Crystal record: Ba3Sr2PbO6 (C2)

This crystal was derived from Sr5CaO6 (C2/m) by replacing 60% of the Sr by Ba in an ordered pattern, then replacing Ca by Pb.

We optimised the atoms and lattice with plane-wave HSE06 in VASP, keeping the symmetry. For comparison we relaxed it with r2SCAN (VASP) and the machine-learned potential MACE-MPA-0+D3(BJ).

Computing times, on virtual CPUs of a shared AMD EPYC server
Method | k-points | One run
HSE06 (VASP) | 2×2×2 | 5.5 min on 12 CPUs
r2SCAN (VASP) | 5×5×4 | 4.1 min on 12 CPUs
mBJ (VASP) | 5×5×4 | 15 min on 2 CPUs
rMS-RPBEl (VASP) | 5×5×4 | 12 min on 2 CPUs
DD-RSH-CAM (VASP) | 3×3×2 | 6.2 min on 16 CPUs
MACE-MPA-0+D3(BJ) | n/a | under 1 s on 1 CPU
One run is the wall time to compute the 12-atom cell from scratch, at fixed geometry with those k-points, plus any analysis of its bands, orbitals and charges, which differs between methods. One run of DD-RSH-CAM (VASP) leaves out the run for its permittivity. Semilocal runs correct the energies, forces and stresses of HSE06 (VASP) for a coarse k-mesh, and a single run's time leaves them out.

Spin-orbit coupling is left out of the properties listed below, though the crystal holds Pb. The HSE06 k-mesh is coarse, which can put its gap about 0.1 eV off.

data_Ba3Sr2PbO6
_symmetry_space_group_name_H-M 'C2'
_symmetry_Int_Tables_number 5
_cell_length_a 6.601
_cell_length_b 11.428
_cell_length_c 6.522
_cell_angle_alpha 90
_cell_angle_beta 108.94
_cell_angle_gamma 90
loop_
_atom_site_label
_atom_site_fract_x
_atom_site_fract_y
_atom_site_fract_z
O1 0.2493 0.4991 0.2509
O2 0.221 0.8193 0.2306
O3 0.281 0.1652 0.2705
Pb1 0 0.5238 0.5
Ba1 0 0.9925 0
Ba2 0 0.339 0
Sr1 0 0.6646 0
Ba3 0 0.1758 0.5
Sr2 0 0.8371 0.5

Ba has 6 O at 2.62 to 2.89 Å; Sr has 6 O at 2.47 to 2.69 Å; Pb has 4 O at 2.35 to 2.68 Å.

Property | Method and value
Band gap (eV) | HSE06 gives 3.52, r2SCAN gives 2.80
Formation energy (eV/atom) | HSE06 gives −2.392, r2SCAN gives −2.601, MACE-MPA-0+D3(BJ) gives −2.551
Volume per atom (Å³) | HSE06 gives 19.39, r2SCAN gives 19.44, MACE-MPA-0+D3(BJ) gives 19.49
Harmonic-mean electron mass (m_e) | r2SCAN gives 0.687

In HSE06 the gap is indirect; the conduction edge is mainly Ba d and Sr d.

At 0 K, MACE-MPA-0+D3(BJ) finds it unstable, with imaginary vibration at the zone centre (down to 30i cm⁻¹).